Computed properties of Ga2SbBr (R-3m)

Ga2SbBr was modelled from In2PCl (R-3m; itself made from InTe by substitution) by replacing P by Sb, then replacing In by Ga, then replacing Cl by Br.

We optimised the atoms and lattice with plane-wave PBEsol in GPAW, keeping the symmetry. For comparison we relaxed it with the machine-learned potential PET-MAD-S 1.6.

Computing times, on virtual CPUs of a shared server
Method | k-points | One run
PBEsol (GPAW) | 10×10×10 | 3.8 min on 2 CPUs
r2SCAN (GPAW) | 10×10×10 | 10 min on 4 CPUs
PET-MAD-S 1.6 | n/a | under 1 s on 1 CPU
One run is the wall time to compute the 4-atom cell from scratch, at fixed geometry with those k-points, plus any analysis of its bands, orbitals and charges, which differs between methods.

A machine-learned potential finds that this structure, once disturbed, distorts and gains at least 112 meV per atom. The density of states is a broadened average over interpolated bands, and can be 20% or more from the value at the Fermi level itself. The formation energy's elemental references include the Br2 molecule. The Fermi velocity is from interpolated bands, which at times puts it 10 to 20% too low.

Property | Method and value
Formation energy (eV/atom) | PBEsol gives −0.202, PET-MAD-S 1.6 gives −0.161
Volume per atom (Å³) | PBEsol gives 24.88, PET-MAD-S 1.6 gives 25.51
Density of states at E_F (states/eV per atom) | PBEsol gives 0.48
Highest phonon at Γ (cm⁻¹) | PET-MAD-S 1.6 gives 148
Mean Fermi velocity (10⁵ m/s) | PBEsol gives 6.1

It has no band gap in PBEsol, and the states at the Fermi level are mainly Ga s, Sb p and Br p. Local-orbital PBE in the program SIESTA disagrees on the volume per atom, giving 27.55 Å³.

At 0 K, local-orbital PBE in the program SIESTA finds it unstable, with imaginary vibration at the zone centre (down to 67i cm⁻¹).

The crystal is trigonal, R-3m (No. 166, hexagonal axes), with a = 4.145 Å, c = 20.066 Å. Its sites are Sb 3a (0, 0, 0); Br 3b (0, 0, 1/2); Ga 6c (0, 0, 0.2622).